Relaxed structures: Fe6CoPt

In Fe6CoPt, one Pt atom in 4 was replaced by Ga, Pd or Au. All runs used one cell of 32 atoms, in which the atoms and the lattice relaxed.

Fe6CoPt (I4/mmm), spin-polarized, relaxed in PBEsol:
{"group": "I4/mmm", "cell": {"a": 5.756, "c": 5.725}, "sites": [["Co", "2b", 0, 0, 0.5], ["Fe", "4c", 0, 0.5, 0], ["Fe", "8f", 0.25, 0.25, 0.25], ["Pt", "2a", 0, 0, 0]]}

Fe6CoPt (I4/mmm), spin-polarized, relaxed in r2SCAN:
{"group": "I4/mmm", "cell": {"a": 5.837, "c": 5.789}, "sites": [["Co", "2b", 0, 0, 0.5], ["Fe", "4c", 0, 0.5, 0], ["Fe", "8f", 0.25, 0.25, 0.25], ["Pt", "2a", 0, 0, 0]]}

Ga substituting for Pt in Fe6CoPt (I4/mmm), 1 in 4, spin-polarized, relaxed in PBEsol:
{"group": "I4/mmm", "cell": {"a": 8.098, "c": 11.445}, "sites": [["Co", "4c", 0, 0.5, 0], ["Co", "4e", 0, 0, 0.2499], ["Fe", "8f", 0.25, 0.25, 0.25], ["Fe", "8h", 0.2479, 0.2479, 0], ["Fe", "16n", 0, 0.2468, 0.124], ["Fe", "16n", 0, 0.2503, 0.3752], ["Ga", "2a", 0, 0, 0], ["Pt", "2b", 0, 0, 0.5], ["Pt", "4d", 0, 0.5, 0.25]]}

Ga substituting for Pt in Fe6CoPt (I4/mmm), 1 in 4, spin-polarized, relaxed in r2SCAN:
{"group": "I4/mmm", "cell": {"a": 8.221, "c": 11.56}, "sites": [["Co", "4c", 0, 0.5, 0], ["Co", "4e", 0, 0, 0.2489], ["Fe", "8f", 0.25, 0.25, 0.25], ["Fe", "8h", 0.247, 0.247, 0], ["Fe", "16n", 0, 0.2474, 0.1242], ["Fe", "16n", 0, 0.2507, 0.3749], ["Ga", "2a", 0, 0, 0], ["Pt", "2b", 0, 0, 0.5], ["Pt", "4d", 0, 0.5, 0.25]]}

Pd substituting for Pt in Fe6CoPt (I4/mmm), 1 in 4, spin-polarized, relaxed in PBEsol:
{"group": "I4/mmm", "cell": {"a": 8.136, "c": 11.438}, "sites": [["Co", "4c", 0, 0.5, 0], ["Co", "4e", 0, 0, 0.2495], ["Fe", "8f", 0.25, 0.25, 0.25], ["Fe", "8h", 0.2499, 0.2499, 0], ["Fe", "16n", 0, 0.2496, 0.1248], ["Fe", "16n", 0, 0.25, 0.375], ["Pd", "2a", 0, 0, 0], ["Pt", "2b", 0, 0, 0.5], ["Pt", "4d", 0, 0.5, 0.25]]}

Pd substituting for Pt in Fe6CoPt (I4/mmm), 1 in 4, spin-polarized, relaxed in r2SCAN:
{"group": "I4/mmm", "cell": {"a": 8.252, "c": 11.567}, "sites": [["Co", "4c", 0, 0.5, 0], ["Co", "4e", 0, 0, 0.2497], ["Fe", "8f", 0.25, 0.25, 0.25], ["Fe", "8h", 0.2498, 0.2498, 0], ["Fe", "16n", 0, 0.2497, 0.1249], ["Fe", "16n", 0, 0.2501, 0.375], ["Pd", "2a", 0, 0, 0], ["Pt", "2b", 0, 0, 0.5], ["Pt", "4d", 0, 0.5, 0.25]]}

Au substituting for Pt in Fe6CoPt (I4/mmm), 1 in 4, spin-polarized, relaxed in PBEsol:
{"group": "I4/mmm", "cell": {"a": 8.147, "c": 11.482}, "sites": [["Au", "2a", 0, 0, 0], ["Co", "4c", 0, 0.5, 0], ["Co", "4e", 0, 0, 0.2501], ["Fe", "8f", 0.25, 0.25, 0.25], ["Fe", "8h", 0.2499, 0.2499, 0], ["Fe", "16n", 0, 0.2498, 0.3752], ["Fe", "16n", 0, 0.2516, 0.1261], ["Pt", "2b", 0, 0, 0.5], ["Pt", "4d", 0, 0.5, 0.25]]}

Au substituting for Pt in Fe6CoPt (I4/mmm), 1 in 4, spin-polarized, relaxed in r2SCAN:
{"group": "I4/mmm", "cell": {"a": 8.271, "c": 11.585}, "sites": [["Au", "2a", 0, 0, 0], ["Co", "4c", 0, 0.5, 0], ["Co", "4e", 0, 0, 0.2498], ["Fe", "8f", 0.25, 0.25, 0.25], ["Fe", "8h", 0.2499, 0.2499, 0], ["Fe", "16n", 0, 0.2498, 0.3752], ["Fe", "16n", 0, 0.2522, 0.1262], ["Pt", "2b", 0, 0, 0.5], ["Pt", "4d", 0, 0.5, 0.25]]}
